RbKLiTiOF5 (Imm2)

RbKLiTiOF5 was built from K2NaTiOF5 (I4mm) by replacing 50% of the K by Rb in an ordered pattern, then replacing Na by Li.

Method
Our DFT code relaxed the cell in HSE06, with our DFT code's soft PAW datasets, plane waves to 420 eV, Gaussian smearing of 0.02 eV. That geometry also served for the hybrid DD-r2SCANH+SOC (our DFT code). A copy was also relaxed with r2SCAN (our DFT code) and the machine-learned potential SevenNet-l3i5.

Computing times, on virtual CPUs of a shared AMD EPYC server
Method | k-points | One run
HSE06 (our DFT code) | 6×6×6 | 55 s on 4 CPUs
r2SCAN (our DFT code) | 6×6×6 | 63 s on 1 CPU
SCAN (VASP) | 6×6×6 | not given
v2-sregTM (VASP) | 6×6×6 | not given
DD-r2SCANH+SOC (our DFT code) | 3×3×3 | 4.2 min on 2 CPUs
HSE06+BSE (VASP) | 5×5×5 | not given
SevenNet-l3i5 | n/a | under 1 s on 1 CPU
PBEsol+DMFT (w2dynamics) | 8×8×8 | not given
One run is the wall time to compute the 10-atom cell from scratch, at fixed geometry with those k-points, plus any analysis of its bands, orbitals and charges, which differs between methods. One run of DD-r2SCANH+SOC (our DFT code) leaves out the run for its permittivity. The time of a method with +BSE in its name includes its semilocal bands and screening, but not the run whose gap it borrows. DMFT's k-points and times are for primitive cells, which can have fewer atoms, and one run covers its bands and all the iterations of its loop.

DD-r2SCANH is a dielectric-dependent global hybrid on r2SCAN, whose share of exact exchange is 1/ε∞. By the cell's electronic permittivity in r2SCAN, 1/ε∞ is 42.7%.

Structure
The crystal is orthorhombic, Imm2 (No. 44), with a = 5.845 Å, b = 5.864 Å, c = 8.074 Å. Its sites are O 2a (0, 0, 0.976); F 2a (0, 0, 0.501), 8e (0.267, 0.267, 0.243); Li 2a (0, 0, 0.253); Rb 2b (1/2, 0, 0.500); K 2b (1/2, 0, 0.003); Ti 2a (0, 0, 0.769). Li has 5 F at 2.00 to 2.21 and 1 O at 2.24 Å; Ti has 5 F at 1.94 to 2.16 and 1 O at 1.68 Å.

Properties
Property | Method and value
Band gap (eV) | HSE06 gives 6.13, r2SCAN gives 4.42, DD-r2SCANH+SOC gives 9.08
Formation energy (eV/atom) | HSE06 gives −3.180, r2SCAN gives −3.318, SevenNet-l3i5 gives −3.094
Volume per atom (Å³) | HSE06 gives 13.84, r2SCAN gives 13.45, SevenNet-l3i5 gives 14.34
Bulk modulus (GPa) | SevenNet-l3i5 gives 41
Harmonic-mean hole mass (m_e) | r2SCAN gives 3.09
Shear modulus (GPa) | SevenNet-l3i5 gives 17
Debye temperature from elasticity (K) | SevenNet-l3i5 gives 309

In HSE06 the gap is direct. Dynamical mean-field theory (PBEsol+DMFT in w2dynamics; U = 4.6 eV and J = 0.57 eV on Ti d; a static U of 12 eV on F p and 8 eV on O p) describes the paramagnet at 600 K. Such results depend on U and J, and a gap is typically 0.6 eV off. The paramagnet is an insulator, whose states are 12% Ti d just below the gap and 94% just above. It has a gap of about 4.7 eV and no large unscreened d moment. Excitons were added by the Bethe-Salpeter equation (HSE06+BSE, in VASP), on r2SCAN bands moved rigidly to the gap of HSE06. In tests, such excitons' binding energies lay 10 to 90% above those of published calculations. The ions are held still. In a polar crystal their screening weakens the real binding, at times severalfold if it is well under 1 eV. In HSE06+BSE, the lowest direct exciton's binding energy is 4.11 eV. The binding energy counts from the smallest direct gap, and that exciton is dark or weak.

Stability
At 0 K, HSE06 finds no imaginary vibration at the zone centre.